Relaxed structures: Os2MgZn4Ga

In Os2MgZn4Ga, every Mg atom was replaced by Ag or In. Each began in the structure of Os2MgZn4Ga, and the atoms and the lattice relaxed within its symmetry.

Os2AgZn4Ga (R-3m), held on the lattice of Os2MgZn4Ga, relaxed in PBE (VASP):
{"group": "R-3m", "cell": {"a": 4.357, "c": 21.447}, "sites": [["Ag", "3b", 0, 0, 0.5], ["Ga", "3a", 0, 0, 0], ["Os", "6c", 0, 0, 0.2545], ["Zn", "6c", 0, 0, 0.1269], ["Zn", "6c", 0, 0, 0.377]]}
